Computed properties of W4S6TeSe (Cm)

W4S6TeSe was built from W2S3Se (Pm) by replacing 50% of the Se by Te in an ordered pattern.

Method
We optimised the atoms and lattice with plane-wave HSE06+D3 in VASP, keeping the symmetry. We then ran RPA@r2SCAN (VASP) on the result. For comparison we relaxed it with r2SCAN+D3(BJ) (our DFT code).

Computing times, on virtual CPUs of a shared AMD EPYC server
Method | k-points | One run
HSE06+D3 (VASP) | 2×2×2 | not given
r2SCAN+D3(BJ) (our DFT code) | 5×5×5 | 2.5 min on 1 CPU
r2SCAN+rVV10 (VASP) | 5×5×5 | not given
DD-RSH-CAM (our DFT code) | 3×3×3 | 1.9 min on 1 CPU
RPA@r2SCAN (VASP) | n/a | not given
One run is the wall time to compute the 12-atom cell from scratch, at fixed geometry with those k-points, plus any analysis of its bands, orbitals and charges, which differs between methods. One run of DD-RSH-CAM (our DFT code) leaves out the run for its permittivity. Semilocal runs correct the energies, forces and stresses of HSE06+D3 (VASP) for a coarse k-mesh, and a single run's time leaves them out. The RPA's time for a cell covers about twenty starts of its program, on the primitive cell and several k-meshes, which count as one run.

Spin-orbit coupling is left out of the properties listed below, though the crystal holds Te and W. The formation energy's elemental references include the S8 molecule. The RPA's numerical error is about 5 meV per atom in a crystal with a clear gap and 15 in one without, or at times three times that, so it doesn't resolve smaller differences. HSE06+D3 (VASP): In tests on layered crystals, this functional mostly had a layer's own lattice within 1%, but put the layers 2 to 3% too far apart. The HSE06+D3 k-mesh is coarse, which can put its gap about 0.1 eV off.

Properties
Method | Band gap (eV) | Formation energy (eV/atom) | Volume per atom (Å³) | Harmonic-mean hole mass (m_e)
HSE06+D3 | 1.58 | n/a | 19.30 | n/a
r2SCAN+D3(BJ) | 1.09 | −0.819 | 19.42 | 0.78
RPA@r2SCAN | n/a | −0.805 | n/a | n/a

In HSE06+D3 the gap is indirect; the valence edge is mainly W d. The tight-binding model GFN1-xTB disagrees on the harmonic-mean hole mass, giving 0.49 m_e.

Stability
At 0 K, HSE06+D3 finds no imaginary vibration at the zone centre. In RPA@r2SCAN (VASP), at the HSE06+D3 geometry, this crystal's energy of mixing from W2S3Se and W2S3Te in the Pm structure is 1.9 meV/atom. Between two structures, the frozen 4f shell of W can add up to 5 meV per atom for each 1% by which their volumes differ.

Structure
data_W4S6TeSe
_symmetry_space_group_name_H-M 'Cm'
_symmetry_Int_Tables_number 8
_cell_length_a 11.054
_cell_length_b 6.399
_cell_length_c 7.525
_cell_angle_alpha 90
_cell_angle_beta 119.52
_cell_angle_gamma 90
loop_
_atom_site_label
_atom_site_fract_x
_atom_site_fract_y
_atom_site_fract_z
S1 0.9116 0 0.2365
S2 0.4105 0 0.2334
S3 0.163 0.2499 0.2409
S4 0.005 0.2498 0.7698
Te1 0.2346 0 0.7085
Se1 0.7468 0 0.7441
W1 0.0018 0 0.0044
W2 0.5027 0 0.0043
W3 0.2485 0.2515 0.004